Computed properties of Y2S2BrI (Pmm2)

Y2S2BrI was modelled from Sc2S2BrI (Pmm2) by replacing Sc by Y.

How was it computed?
Structure relaxed by r2SCAN+D3(BJ) in our DFT code. Relaxed separately: the hybrid HSE06+D3(BJ) (our DFT code) and rVV10 (our DFT code).

Computing times, on virtual CPUs of a shared AMD EPYC server
Method | k-points | One run
r2SCAN+D3(BJ) (our DFT code) | 7×5×3 | 50 s on 1 CPU
r2SCAN+D3(BJ) (VASP) | 7×5×3 | not given
rVV10 (our DFT code) | 7×5×3 | 30 s on 1 CPU
r2SCAN+rVV10 (VASP) | 7×5×3 | not given
MVS (VASP) | 7×5×3 | not given
r2SCAN0 (VASP) | 4×3×2 | not given
HSE06+D3(BJ) (our DFT code) | 4×3×2 | 63 s on 1 CPU
One run is the wall time to compute the 6-atom cell from scratch, at fixed geometry with those k-points, plus any analysis of its bands, orbitals and charges, which differs between methods. Semilocal runs correct the energies, forces and stresses of HSE06+D3(BJ) (our DFT code) for a coarse k-mesh, and a single run's time leaves them out.

Spin-orbit coupling is left out of the properties listed below, though the crystal holds I. The formation energy's elemental references include the Br2 molecule, the I2 molecule and the S8 molecule. HSE06+D3(BJ) (our DFT code): In tests on layered crystals, this functional made a layer's own lattice about 1% too small, and put the layers about 3% too close. The HSE06+D3(BJ) k-mesh is coarse, which can put its gap about 0.05 eV off.

Where are the atoms?
The crystal is orthorhombic (Pmm2). Its primitive cell in extended XYZ format, in Å:
6
Lattice="4.1161 0 0 0 5.3479 0 0 0 8.6456" pbc="T T T"
S 0 2.674 0.323
S 2.058 0 1.683
Y 0 0 8.512
Y 2.058 2.674 2.124
Br 2.058 0 6.589
I 0 2.674 4.338

What does the calculation predict?
Property | Method and value
Band gap (eV) | r2SCAN+D3(BJ) gives 3.08, HSE06+D3(BJ) gives 3.53, rVV10 gives 2.51
Formation energy (eV/atom) | r2SCAN+D3(BJ) gives −2.363, HSE06+D3(BJ) gives −2.368, rVV10 gives −2.166
Volume per atom (Å³) | r2SCAN+D3(BJ) gives 31.72, HSE06+D3(BJ) gives 29.90, rVV10 gives 31.59
Bulk modulus (GPa) | HSE06+D3(BJ) gives 27, rVV10 gives 25
Harmonic-mean electron mass (m_e) | r2SCAN+D3(BJ) gives 0.719, HSE06+D3(BJ) gives 0.640, rVV10 gives 0.719

In r2SCAN+D3(BJ) the gap is direct; the valence edge is mainly I p and S p; the conduction edge is mainly Y d. r2SCAN0 typically makes a semiconductor's gap 0.7 eV too wide. The hybrid r2SCAN0 in the program VASP disagrees on the band gap, giving 4.64 eV.

What is known of its stability?
At 0 K, r2SCAN+D3(BJ) finds no imaginary vibration at the zone centre.